Relaxed structures: AgAlSe2

In AgAlSe2, one Al atom in 10 was replaced by Sc or Zr. All runs used one cell of 40 atoms, in which the atoms and the lattice relaxed.

AgAlSe2 (I-42d), relaxed in r2SCAN+rVV10:
{"group": "I-42d", "cell": {"a": 5.978, "c": 10.865}, "sites": [["Ag", "4a", 0, 0, 0], ["Al", "4b", 0, 0, 0.5], ["Se", "8d", 0.2138, 0.25, 0.625]]}

Sc substituting for Al in AgAlSe2 (I-42d), 1 in 10, relaxed in HSE06:
{"group": "I-4", "cell": {"a": 13.449, "c": 11.105}, "sites": [["Ag", "2b", 0, 0, 0.5], ["Ag", "2d", 0, 0.5, 0.75], ["Ag", "8g", 0.0957, 0.8033, 0.2457], ["Ag", "8g", 0.1019, 0.3004, 0.9968], ["Al", "2a", 0, 0, 0], ["Al", "8g", 0.1016, 0.8006, 0.749], ["Al", "8g", 0.1037, 0.2965, 0.5063], ["Sc", "2c", 0, 0.5, 0.25], ["Se", "8g", 0.0319, 0.1424, 0.8754], ["Se", "8g", 0.0407, 0.6666, 0.6266], ["Se", "8g", 0.062, 0.6409, 0.1144], ["Se", "8g", 0.0659, 0.1578, 0.3772], ["Se", "8g", 0.2396, 0.7445, 0.8689]]}

Sc substituting for Al in AgAlSe2 (I-42d), 1 in 10, relaxed in PBEsol:
{"group": "I-4", "cell": {"a": 13.206, "c": 11.147}, "sites": [["Ag", "2b", 0, 0, 0.5], ["Ag", "2d", 0, 0.5, 0.75], ["Ag", "8g", 0.0953, 0.8029, 0.2455], ["Ag", "8g", 0.1016, 0.3006, 0.9975], ["Al", "2a", 0, 0, 0], ["Al", "8g", 0.1015, 0.8004, 0.7492], ["Al", "8g", 0.1038, 0.2964, 0.5062], ["Sc", "2c", 0, 0.5, 0.25], ["Se", "8g", 0.0356, 0.1443, 0.8755], ["Se", "8g", 0.0426, 0.6629, 0.6263], ["Se", "8g", 0.0603, 0.6435, 0.1149], ["Se", "8g", 0.0625, 0.156, 0.377], ["Se", "8g", 0.2433, 0.7463, 0.869]]}

Sc substituting for Al in AgAlSe2 (I-42d), 1 in 10, relaxed in r2SCAN:
{"group": "I-4", "cell": {"a": 13.424, "c": 11.058}, "sites": [["Ag", "2b", 0, 0, 0.5], ["Ag", "2d", 0, 0.5, 0.75], ["Ag", "8g", 0.0951, 0.8037, 0.2451], ["Ag", "8g", 0.1019, 0.3004, 0.9969], ["Al", "2a", 0, 0, 0], ["Al", "8g", 0.1018, 0.8005, 0.749], ["Al", "8g", 0.1039, 0.2966, 0.5065], ["Sc", "2c", 0, 0.5, 0.25], ["Se", "8g", 0.0321, 0.1427, 0.8756], ["Se", "8g", 0.041, 0.666, 0.6266], ["Se", "8g", 0.0617, 0.6415, 0.1144], ["Se", "8g", 0.0655, 0.1576, 0.3774], ["Se", "8g", 0.2405, 0.7447, 0.8685]]}

Sc substituting for Al in AgAlSe2 (I-42d), 1 in 10, relaxed in r2SCAN+rVV10:
{"group": "I-4", "cell": {"a": 13.366, "c": 10.995}, "sites": [["Ag", "2b", 0, 0, 0.5], ["Ag", "2d", 0, 0.5, 0.75], ["Ag", "8g", 0.0947, 0.8041, 0.2448], ["Ag", "8g", 0.1022, 0.3005, 0.9971], ["Al", "2a", 0, 0, 0], ["Al", "8g", 0.1019, 0.8004, 0.749], ["Al", "8g", 0.104, 0.2966, 0.5066], ["Sc", "2c", 0, 0.5, 0.25], ["Se", "8g", 0.0324, 0.1432, 0.8758], ["Se", "8g", 0.0412, 0.6655, 0.6266], ["Se", "8g", 0.0615, 0.6421, 0.1143], ["Se", "8g", 0.0651, 0.1573, 0.3775], ["Se", "8g", 0.2414, 0.7448, 0.8681]]}

Zr substituting for Al in AgAlSe2 (I-42d), 1 in 10, spin-polarized, relaxed in HSE06:
{"group": "I-4", "cell": {"a": 13.43, "c": 11.174}, "sites": [["Ag", "2b", 0, 0, 0.5], ["Ag", "2d", 0, 0.5, 0.75], ["Ag", "8g", 0.0943, 0.8011, 0.2444], ["Ag", "8g", 0.1034, 0.2997, 0.9936], ["Al", "2a", 0, 0, 0], ["Al", "8g", 0.1018, 0.8015, 0.7491], ["Al", "8g", 0.1043, 0.2953, 0.5085], ["Se", "8g", 0.0323, 0.1414, 0.8744], ["Se", "8g", 0.0405, 0.6674, 0.628], ["Se", "8g", 0.0613, 0.6412, 0.109], ["Se", "8g", 0.0654, 0.158, 0.3776], ["Se", "8g", 0.2408, 0.7455, 0.8675], ["Zr", "2c", 0, 0.5, 0.25]]}

Zr substituting for Al in AgAlSe2 (I-42d), 1 in 10, spin-polarized, relaxed in PBEsol:
{"group": "I-4", "cell": {"a": 13.19, "c": 11.214}, "sites": [["Ag", "2b", 0, 0, 0.5], ["Ag", "2d", 0, 0.5, 0.75], ["Ag", "8g", 0.0942, 0.8017, 0.2448], ["Ag", "8g", 0.1027, 0.3004, 0.9954], ["Al", "2a", 0, 0, 0], ["Al", "8g", 0.1016, 0.8011, 0.7492], ["Al", "8g", 0.1043, 0.295, 0.508], ["Se", "8g", 0.0361, 0.1439, 0.875], ["Se", "8g", 0.0423, 0.6635, 0.6273], ["Se", "8g", 0.0599, 0.6437, 0.1117], ["Se", "8g", 0.0621, 0.156, 0.3772], ["Se", "8g", 0.2442, 0.7473, 0.8678], ["Zr", "2c", 0, 0.5, 0.25]]}

Zr substituting for Al in AgAlSe2 (I-42d), 1 in 10, spin-polarized, relaxed in r2SCAN:
{"group": "I-4", "cell": {"a": 13.399, "c": 11.138}, "sites": [["Ag", "2b", 0, 0, 0.5], ["Ag", "2d", 0, 0.5, 0.75], ["Ag", "8g", 0.0936, 0.801, 0.2436], ["Ag", "8g", 0.1038, 0.2997, 0.9931], ["Al", "2a", 0, 0, 0], ["Al", "8g", 0.102, 0.8016, 0.7491], ["Al", "8g", 0.1045, 0.2952, 0.5088], ["Se", "8g", 0.0327, 0.1417, 0.8744], ["Se", "8g", 0.0406, 0.667, 0.6283], ["Se", "8g", 0.0608, 0.6418, 0.1085], ["Se", "8g", 0.0649, 0.1578, 0.3778], ["Se", "8g", 0.2418, 0.7458, 0.867], ["Zr", "2c", 0, 0.5, 0.25]]}

Zr substituting for Al in AgAlSe2 (I-42d), 1 in 10, spin-polarized, relaxed in r2SCAN+rVV10:
{"group": "I-4", "cell": {"a": 13.334, "c": 11.083}, "sites": [["Ag", "2b", 0, 0, 0.5], ["Ag", "2d", 0, 0.5, 0.75], ["Ag", "8g", 0.093, 0.8008, 0.243], ["Ag", "8g", 0.1044, 0.2995, 0.9927], ["Al", "2a", 0, 0, 0], ["Al", "8g", 0.1021, 0.8016, 0.7492], ["Al", "8g", 0.1046, 0.295, 0.5092], ["Se", "8g", 0.0332, 0.1419, 0.8744], ["Se", "8g", 0.0408, 0.6665, 0.6284], ["Se", "8g", 0.0603, 0.6422, 0.1078], ["Se", "8g", 0.0644, 0.1577, 0.3779], ["Se", "8g", 0.2427, 0.7461, 0.8665], ["Zr", "2c", 0, 0.5, 0.25]]}
